Triclinic SnGe2C3Si2 from first principles

SnGe2C3Si2 was modelled from SnGe5Si2 (I-4; itself made from Ge by substitution) by replacing 60% of the Ge by C in an ordered pattern.

r2SCAN: meta-GGA DFT (VASP), gave the structure
HSE06: hybrid DFT (VASP), at the r2SCAN geometry
PBEsol: plane-wave DFT (GPAW), relaxed for itself

Computing times, on virtual CPUs of a shared Intel Xeon server
Method | k-points | One run
r2SCAN (VASP) | 6×6×6 | not given
r2SCAN (GPAW) | 6×6×6 | 3.5 min on 6 CPUs
PBEsol (GPAW) | 6×6×6 | 3.2 min on 2 CPUs
revTPSS (VASP) | 6×6×6 | not given
OFR2 (VASP) | 6×6×6 | not given
r2SCANh (VASP) | 4×4×4 | not given
HSE06 (VASP) | 4×4×4 | not given
RPA@r2SCAN (VASP) | n/a | not given
One run is the wall time to compute the 8-atom cell from scratch, at fixed geometry with those k-points, plus any analysis of its bands, orbitals and charges, which differs between methods. The RPA's time for a cell covers about twenty starts of its program, on the primitive cell and several k-meshes, which count as one run.

The formation energy's elemental references include diamond-cubic C.

Method | Band gap (eV) | Formation energy (eV/atom) | Volume per atom (Å³) | Bulk modulus (GPa)
r2SCAN | 0.23 | 0.353 | 14.32 | 144
HSE06 | 0.62 | n/a | n/a | n/a
PBEsol | n/a | 0.387 | 14.29 | 143

The r2SCAN gap is so narrow that the bands may be crossed or inverted. The tight-binding model GFN1-xTB has no result, as it failed a test of convergence.

At 0 K, PBEsol finds no imaginary vibration at the zone centre. In r2SCAN it is unstable against its elements. The RPA's numerical error is about 5 meV per atom in a crystal with a clear gap and 15 in one without, or at times three times that, so it doesn't resolve smaller differences. In RPA@r2SCAN (VASP), at the r2SCAN geometry, this crystal's formation energy from the elements is 0.319 eV/atom, and its energy of mixing from SnGe5Si2 and SnC5Si2 in the I-4 structure is 38.9 meV/atom.

The crystal is triclinic (P1). Its primitive cell in extended XYZ format, in Å:
8
Lattice="-2.3844 2.4684 4.7799 2.5176 -2.421 4.8228 2.3731 2.4096 -4.7562" pbc="T T T"
Si 0.138 0.129 0.129
Si -0.122 2.587 2.302
C 1.485 -1.228 6.062
C 1.079 3.758 1.279
C 1.129 1.032 -1.248
Ge 2.612 -0.139 2.363
Ge 1.338 1.384 3.573
Sn 2.299 2.281 0.125